Relaxed structures: H2InI5

In H2InI5, a fraction x of the I atoms was replaced by Br. Every composition used one cell of 8 atoms with 5 of these sites, and the atoms and the lattice relaxed.

H2InI5 (P1), relaxed in vdW-DF2 (VASP):
8
Lattice="6.177 -0.0446 0.118 3.0141 7.2699 -0.52 3.1106 0.8028 7.1827" pbc="T T T"
I 4.536 5.101 0.463
I 4.503 0.938 2.344
I 7.728 4.162 3.289
H 8.872 3.44 4.236
I 10.596 6.96 4.745
I 4.664 2.941 6.159
H 8.819 6.302 6.497
In 9.028 1.034 7.265

H2InI5 (P1), relaxed in r2SCAN+D4 (our DFT code):
8
Lattice="5.9498 -0.0214 0.1341 2.9272 7.0542 -0.4986 3.0207 0.7896 7.0352" pbc="T T T"
In 5.777 0.121 0.207
I 4.44 4.998 0.335
I 4.297 0.917 2.284
I 7.427 4.001 3.277
H 8.544 3.409 4.317
I 10.159 6.779 4.775
I 4.421 2.836 6.029
H 8.715 6.277 6.155

H2InI5 (P1), relaxed in HSE06+D3(BJ) (our DFT code):
8
Lattice="5.8096 -0.0219 0.1026 2.8591 6.8631 -0.4753 2.918 0.7869 6.7803" pbc="T T T"
In 5.625 0.14 0.151
I 4.326 4.805 0.368
I 4.144 0.918 2.214
I 7.225 3.892 3.114
H 8.372 3.351 4.146
I 9.902 6.618 4.489
I 4.358 2.83 5.832
H 8.434 6.061 5.955

H2InI5 (P1), relaxed in PBEsol+D3(BJ) (SIESTA):
8
Lattice="5.6472 -0.011 0.0615 2.7937 6.6779 -0.429 2.7946 0.8167 6.5128" pbc="T T T"
In 5.506 0.079 0.187
I 4.248 4.565 0.396
I 3.874 0.992 2.112
I 6.975 3.807 3.009
H 8.189 3.336 4.123
I 9.54 6.497 4.2
I 4.205 2.863 5.558
H 8.27 5.963 5.559

H2InI3Br2 (P1), relaxed in rVV10 (our DFT code):
8
Lattice="5.6049 0.0016 0.1232 2.7854 6.9655 -0.4911 2.8442 0.7746 6.6678" pbc="T T T"
In 5.39 0.236 0.188
Br 4.184 5.018 0.389
Br 4.022 0.83 2.217
I 7.01 3.963 2.986
H 8.182 3.329 3.981
I 9.572 6.657 4.396
I 4.321 2.899 5.744
H 8.079 6.135 5.959

H2InI3Br2 (P1), relaxed in r2SCAN+D4 (our DFT code):
8
Lattice="5.729 -0.0031 0.1854 2.8371 7.1069 -0.5564 2.976 0.7109 6.8763" pbc="T T T"
In 5.521 0.205 0.25
Br 4.262 5.256 0.286
Br 4.204 0.719 2.28
I 7.234 3.996 3.154
H 8.352 3.286 4.107
I 9.854 6.731 4.658
I 4.371 2.814 5.947
H 8.329 6.303 6.1

H2InI3Br2 (P1), relaxed in HSE06+D3(BJ) (our DFT code):
8
Lattice="5.5914 0.0037 0.1362 2.781 6.905 -0.5224 2.8524 0.7348 6.6895" pbc="T T T"
In 5.376 0.233 0.192
Br 4.161 5.03 0.319
Br 4.059 0.774 2.201
I 7.013 3.895 3.021
H 8.165 3.253 3.978
I 9.586 6.593 4.439
I 4.289 2.819 5.795
H 8.059 6.093 5.953

H2InI3Br2 (P1), relaxed in PBEsol+D3(BJ) (SIESTA):
8
Lattice="5.4467 0.0132 0.0849 2.7238 6.6481 -0.4509 2.7275 0.7778 6.3532" pbc="T T T"
In 5.291 0.148 0.24
Br 4.107 4.71 0.343
Br 3.784 0.878 2.085
I 6.767 3.77 2.863
H 7.971 3.273 3.966
I 9.234 6.415 4.112
I 4.147 2.831 5.448
H 7.941 5.934 5.48

H2InI2Br3 (P1), relaxed in rVV10 (our DFT code):
8
Lattice="5.6263 0.0111 0.1103 2.8052 6.6935 -0.3931 2.8439 0.8406 6.547" pbc="T T T"
In 5.43 0.243 0.155
Br 4.222 4.781 0.451
Br 4.046 0.957 2.126
I 7.021 3.822 3.012
H 8.248 3.279 3.986
I 9.595 6.498 4.358
Br 4.25 2.809 5.677
H 8.13 5.982 5.902

H2InI2Br3 (P1), relaxed in r2SCAN+D4 (our DFT code):
8
Lattice="5.747 0.0174 0.1565 2.8702 6.8166 -0.4385 2.9563 0.8019 6.7148" pbc="T T T"
In 5.549 0.229 0.208
Br 4.316 5.005 0.386
Br 4.223 0.884 2.183
I 7.227 3.86 3.135
H 8.425 3.253 4.056
I 9.865 6.584 4.591
Br 4.288 2.729 5.825
H 8.368 6.16 6.033

H2InI2Br3 (P1), relaxed in HSE06+D3(BJ) (our DFT code):
8
Lattice="5.6161 0.0082 0.1254 2.7965 6.6641 -0.4263 2.8551 0.798 6.5801" pbc="T T T"
In 5.414 0.245 0.161
Br 4.19 4.823 0.39
Br 4.088 0.887 2.126
I 7.028 3.773 3.047
H 8.245 3.206 3.962
I 9.612 6.451 4.415
Br 4.223 2.729 5.734
H 8.103 5.961 5.921

H2InI2Br3 (P1), relaxed in PBEsol+D3(BJ) (SIESTA):
8
Lattice="5.4526 0.0244 0.0702 2.7373 6.4332 -0.3659 2.7177 0.8412 6.2494" pbc="T T T"
In 5.315 0.172 0.197
Br 4.13 4.528 0.41
Br 3.798 0.992 1.988
I 6.768 3.678 2.892
H 8.001 3.222 3.969
I 9.241 6.3 4.077
Br 4.06 2.765 5.373
H 7.971 5.819 5.449

H2InIBr4 (P1), relaxed in rVV10 (our DFT code):
8
Lattice="5.4493 -0.032 0.1072 2.6676 6.6228 -0.4504 2.7463 0.7536 6.4827" pbc="T T T"
In 5.259 0.18 0.176
Br 4.063 4.682 0.332
Br 3.864 0.88 2.13
I 6.732 3.777 2.942
H 7.935 3.171 3.907
Br 9.258 6.346 4.401
Br 4.123 2.67 5.546
H 7.889 5.828 5.744

H2InIBr4 (P1), relaxed in r2SCAN+D4 (our DFT code):
8
Lattice="5.5028 -0.0186 0.1398 2.7093 6.7409 -0.5088 2.8094 0.7168 6.7017" pbc="T T T"
Br 4.138 4.872 0.229
In 5.356 0.155 0.263
Br 3.965 0.822 2.178
I 6.815 3.817 3.056
H 7.95 3.159 4.02
Br 9.393 6.447 4.68
Br 4.085 2.602 5.738
H 8.108 6.02 5.853

H2InIBr4 (P1), relaxed in HSE06+D3(BJ) (our DFT code):
8
Lattice="5.4353 -0.0284 0.1204 2.6647 6.6272 -0.4807 2.7544 0.7231 6.5291" pbc="T T T"
In 5.245 0.18 0.187
Br 4.046 4.753 0.268
Br 3.905 0.817 2.135
I 6.735 3.746 2.969
H 7.919 3.125 3.893
Br 9.264 6.348 4.483
Br 4.078 2.615 5.619
H 7.882 5.861 5.767

H2InIBr4 (P1), relaxed in PBEsol+D3(BJ) (SIESTA):
8
Lattice="5.2943 -0.0286 0.06 2.5977 6.3454 -0.4009 2.6172 0.7755 6.2107" pbc="T T T"
In 5.168 0.107 0.242
Br 3.978 4.405 0.294
Br 3.618 0.907 2
I 6.485 3.591 2.82
H 7.705 3.107 3.892
Br 8.915 6.157 4.157
Br 3.926 2.652 5.289
H 7.747 5.681 5.321

H2InBr5 (P1), relaxed in r2SCAN+D3(BJ) (our DFT code):
8
Lattice="5.428 -0.016 0.11 2.6753 6.5602 -0.4211 2.742 0.7772 6.4194" pbc="T T T"
In 5.295 0.131 0.258
Br 4.088 4.668 0.301
Br 3.871 0.837 2.132
Br 6.749 3.71 2.982
H 7.802 3.229 3.834
Br 9.227 6.333 4.447
Br 3.994 2.675 5.489
H 7.998 5.895 5.601

H2InBr5 (P1), relaxed in rVV10 (our DFT code):
8
Lattice="5.3811 -0.0206 0.0842 2.6478 6.533 -0.3834 2.6896 0.8132 6.302" pbc="T T T"
In 5.206 0.167 0.171
Br 4.036 4.576 0.391
Br 3.801 0.885 2.109
Br 6.696 3.737 2.897
H 7.781 3.27 3.759
Br 9.125 6.318 4.27
Br 4.025 2.754 5.378
H 7.799 5.792 5.6

H2InBr5 (P1), relaxed in vdW-DF2 (VASP):
8
Lattice="5.6167 -0.027 0.1008 2.7574 6.7726 -0.4733 2.8214 0.7641 6.5883" pbc="T T T"
In 5.371 0.251 0.102
Br 4.165 4.793 0.404
Br 4.079 0.866 2.192
Br 7.032 3.88 3.013
H 8.125 3.275 3.752
Br 9.607 6.477 4.429
Br 4.218 2.749 5.633
H 8.027 5.869 5.963

H2InBr5 (P1), relaxed in r2SCAN+D4 (our DFT code):
8
Lattice="5.4502 -0.0133 0.1145 2.6895 6.5916 -0.4301 2.758 0.7745 6.4656" pbc="T T T"
In 5.32 0.133 0.263
Br 4.109 4.705 0.292
Br 3.899 0.834 2.142
Br 6.781 3.726 3.009
H 7.822 3.236 3.871
Br 9.276 6.361 4.49
Br 4.002 2.672 5.52
H 8.047 5.93 5.635

H2InBr5 (P1), relaxed in HSE06+D3(BJ) (our DFT code):
8
Lattice="5.4026 -0.0192 0.0971 2.6598 6.5262 -0.4188 2.7149 0.7756 6.3507" pbc="T T T"
In 5.217 0.173 0.166
Br 4.038 4.646 0.328
Br 3.876 0.827 2.106
Br 6.746 3.691 2.931
H 7.817 3.211 3.757
Br 9.193 6.295 4.343
Br 4.011 2.681 5.44
H 7.827 5.805 5.637

H2InBr5 (P1), relaxed in PBEsol+D3(BJ) (SIESTA):
8
Lattice="5.2188 -0.0163 0.0463 2.5744 6.2961 -0.3427 2.5685 0.8276 6.0514" pbc="T T T"
In 5.099 0.106 0.22
Br 3.94 4.347 0.372
Br 3.564 0.915 1.982
Br 6.45 3.601 2.806
H 7.546 3.185 3.747
Br 8.787 6.151 4.038
Br 3.846 2.728 5.135
H 7.635 5.666 5.215
